Crystal record: Ta6FeRu (Amm2)

Ta6FeRu was derived from Ta3Ru (Cmcm) by making a 1 + 1 superlattice of Ru and Fe (001) planes ({110} on the underlying cubic axes).

r2SCAN: meta-GGA DFT (our DFT code), gave the structure
HSE06: hybrid DFT (our DFT code), relaxed for itself
PBEsol: plane-wave DFT (our DFT code), relaxed for itself

Computing times, on virtual CPUs of a shared Intel Xeon server
Method | k-points | One run
r2SCAN (our DFT code) | 9×8×8 | 3.9 min on 1 CPU
r2SCAN (VASP) | 9×8×8 | not given
PBEsol (our DFT code) | 9×8×8 | 2.2 min on 1 CPU
OFR2 (VASP) | 9×8×8 | not given
r2SCAN (our DFT code, second run) | 9×8×8 | 2.3 min on 1 CPU
HSE06 (our DFT code) | 9×8×8 | 3.3 min on 12 CPUs
One run is the wall time to compute the 8-atom cell from scratch, at fixed geometry with those k-points, plus any analysis of its bands, orbitals and charges, which differs between methods.

The properties listed below are for a state with no moment on Fe. HSE06 tends to make a metal's bands too wide and its moments too large, so a GGA is often nearer to measurement. The density of states is a broadened average over interpolated bands, and can be 20% or more from the value at the Fermi level itself.

The crystal is orthorhombic (Amm2). Its primitive cell in JSON:
{"lattice_angstrom": [[0.0, 0.0, 4.5176], [5.5354, 0.0038, 0.0], [-1.8057, 5.2326, 0.0]], "species": ["Fe", "Ru", "Ta", "Ta", "Ta", "Ta", "Ta", "Ta"], "fractional": [[0.75, 0.6264, 0.3736], [0.25, 0.375, 0.625], [0.75, 0.1224, 0.8776], [0.25, 0.877, 0.123], [0.75, 0.1296, 0.3786], [0.25, 0.8659, 0.6177], [0.25, 0.3823, 0.1341], [0.75, 0.6214, 0.8704]]}

Property | Method and value
Formation energy (eV/atom) | r2SCAN gives −0.068, HSE06 gives −0.025, PBEsol gives −0.121
Volume per atom (Å³) | r2SCAN gives 16.36, HSE06 gives 16.38, PBEsol gives 16.06
Bulk modulus (GPa) | PBEsol gives 234
Density of states within 0.4 eV of E_F (states/eV per atom) | r2SCAN gives 0.63, HSE06 gives 0.50, PBEsol gives 0.70
Shear modulus (GPa) | PBEsol gives 88

It has no band gap in r2SCAN, and the states at the Fermi level are mainly Ta d. It has none in HSE06 either. The machine-learned potential PET-OMat-S disagrees on the shear modulus, giving 65 GPa.

At 0 K, PBEsol finds no imaginary vibration at the zone centre.